Hg5MnSe2Te4 (Cm)

Hg5MnSe2Te4 was modelled from Cd5MnSe2Te4 (Cm; itself made from CdTe by substitution) by replacing Cd by Hg.

PBE: plane-wave DFT (VASP), gave the structure
MACE-MPA-0: machine-learned potential, relaxed for itself

Computing times, on virtual CPUs of a shared server
Method | k-points | One run
PBE (VASP) | 5×5×5 | 4.1 min on 16 CPUs
revTPSS (VASP) | 5×5×5 | 18 min on 16 CPUs
MACE-MPA-0 | n/a | under 1 s on 1 CPU
One run is the wall time to compute the 12-atom cell from scratch, at fixed geometry with those k-points, plus any analysis of its bands, orbitals and charges, which differs between methods.

The density of states is a broadened average over interpolated bands, and can be 20% or more from the value at the Fermi level itself. The formation energy's elemental references include antiferromagnetic fcc Mn. The spins were started parallel, and another order may lie lower.

Property | Method and value
Formation energy (eV/atom) | PBE gives −0.182, MACE-MPA-0 gives −0.218
Spin moment per atom (μB) | PBE gives 0.42
Volume per atom (Å³) | PBE gives 33.64, MACE-MPA-0 gives 34.04
Bulk modulus (GPa) | MACE-MPA-0 gives 37
Density of states within 0.4 eV of E_F (states/eV per atom) | PBE gives 0.06

It has no band gap in PBE.

At 0 K, MACE-MPA-0 finds no imaginary vibration at the zone centre.

data_Hg5MnSe2Te4
_symmetry_space_group_name_H-M 'Cm'
_symmetry_Int_Tables_number 8
_cell_length_a 7.885
_cell_length_b 13.689
_cell_length_c 7.48
_cell_angle_alpha 90
_cell_angle_beta 90.14
_cell_angle_gamma 90
loop_
_atom_site_label
_atom_site_fract_x
_atom_site_fract_y
_atom_site_fract_z
Mn1 0.3537 0 0.4818
Se1 0.6471 0 0.6186
Se2 0.3372 0 0.1446
Hg1 0.6481 0 0.9842
Hg2 0.3255 0.3371 0.5097
Hg3 0.1747 0.1595 0.0052
Te1 0.3304 0.336 0.1243
Te2 0.1763 0.1553 0.6212